Computed properties of Ta2Ni12Si7 (P-3)

Ta2Ni12Si7 was modelled from Hf2Ni12Si7 (P-3) by replacing Hf by Ta.

r2SCAN: meta-GGA DFT (our DFT code), gave the structure
HSE06: hybrid DFT (our DFT code), at the r2SCAN geometry
PBEsol: plane-wave DFT (our DFT code), relaxed for itself
MACE-MPA-0: machine-learned potential, relaxed for itself

Computing times, on virtual CPUs of a shared Intel Xeon server
Method | k-points | One run
r2SCAN (our DFT code) | 4×4×9 | 4.5 min on 1 CPU
r2SCAN (VASP) | 4×4×9 | not given
PBEsol (our DFT code) | 4×4×9 | 2.9 min on 1 CPU
mBEEF (VASP) | 4×4×9 | not given
r2SCAN+rVV10 (our DFT code) | 4×4×9 | 1.8 min on 2 CPUs
HSE06 (our DFT code) | 4×4×9 | 4.5 min on 12 CPUs
HSEsol (our DFT code) | 4×4×9 | 3 min on 12 CPUs
MACE-MPA-0 | n/a | 1.3 s on 1 CPU
One run is the wall time to compute the 21-atom cell from scratch, at fixed geometry with those k-points, plus any analysis of its bands, orbitals and charges, which differs between methods.

The properties listed below are for a state with no moment on Ni. HSE06 tends to make a metal's bands too wide and its moments too large, so a GGA is often nearer to measurement. The density of states is a broadened average over interpolated bands, and can be 20% or more from the value at the Fermi level itself.

Trigonal, P-3 (No. 147), with a = 9.076 Å, c = 3.483 Å
Si 1a (0, 0, 0), 6g (0.4149, 0.1269, 0.249)
Ni 6g (0.6152, 0.0536, 0.252), 6g (0.1107, 0.2638, 0.249)
Ta 2d (1/3, 2/3, 0.253)

Formation energy (eV/atom): r2SCAN gives −0.500, PBEsol gives −0.572, MACE-MPA-0 gives −0.531
Volume per atom (Å³): r2SCAN gives 11.83, PBEsol gives 11.76, MACE-MPA-0 gives 12.05
Bulk modulus (GPa): MACE-MPA-0 gives 181
Density of states within 0.4 eV of E_F (states/eV per atom): r2SCAN gives 0.55, HSE06 gives 0.42, PBEsol gives 0.58

It has no band gap in r2SCAN, and the states at the Fermi level are mainly Ni d and Ta d. It has none in HSE06 or HSEsol either. The tight-binding model GFN1-xTB has no result, as it relaxes the crystal to another structure.

At 0 K, MACE-MPA-0 finds it unstable, with imaginary vibration at the zone centre (down to 99i cm⁻¹).